Crystal record: Nb12MoW3 (I4/mmm)

Nb12MoW3 was derived from Nb3Mo (P4/mmm) by replacing 75% of the Mo by W in an ordered pattern.

r2SCAN: meta-GGA DFT (VASP), gave the structure
PBEsol: plane-wave DFT (VASP), relaxed for itself
SevenNet-l3i5: machine-learned potential, relaxed for itself
SOGGA: plane-wave DFT (VASP), relaxed for itself

Computing times, on virtual CPUs of a shared AMD EPYC server
Method | k-points | One run
r2SCAN (VASP) | 6×6×6 | 3.9 min on 16 CPUs
PBEsol (VASP) | 6×6×6 | 3.2 min on 8 CPUs
SOGGA (VASP) | 6×6×6 | 2.6 min on 12 CPUs
SevenNet-l3i5 | n/a | 1.1 s on 1 CPU
One run is the wall time to compute the 16-atom cell from scratch, at fixed geometry with those k-points, plus any analysis of its bands, orbitals and charges, which differs between methods.

SOGGA is a GGA for solids, which keeps the gradient expansion to second order. The density of states is a broadened average over interpolated bands, and can be 20% or more from the value at the Fermi level itself.

The crystal is tetragonal (I4/mmm). Its primitive cell in extended XYZ format, in Å:
16
Lattice="0 0 6.5062 4.6149 4.6149 3.2531 -4.6149 4.6149 -3.2531" pbc="T T T"
Nb -4.607 4.607 3.253
Nb 0.008 4.623 6.506
Nb -0.008 0.008 3.253
Nb -0.008 4.607 3.253
Nb -0.002 2.307 1.622
Nb 0.002 6.922 1.631
Nb -0.002 2.307 4.884
Nb 0.002 6.922 4.875
Nb -2.307 4.612 -1.622
Nb 2.307 4.617 1.631
Nb -2.307 4.612 1.622
Nb 2.307 4.617 4.875
W 2.307 2.307 6.506
W -2.307 2.307 3.253
W 2.307 2.307 3.253
Mo -2.307 2.307 0

At 0 K, SevenNet-l3i5 finds no imaginary vibration in a supercell of 32 atoms.

Property | Method and value
Formation energy (eV/atom) | r2SCAN gives −0.029, PBEsol gives −0.035, SevenNet-l3i5 gives −0.050, SOGGA gives −0.033
Volume per atom (Å³) | r2SCAN gives 17.32, PBEsol gives 16.89, SevenNet-l3i5 gives 17.82, SOGGA gives 16.78
Bulk modulus (GPa) | SevenNet-l3i5 gives 206
Density of states within 0.4 eV of E_F (states/eV per atom) | r2SCAN gives 1.08, PBEsol gives 1.08, SOGGA gives 1.07

It has no band gap in r2SCAN, and the states at the Fermi level are mainly Nb d.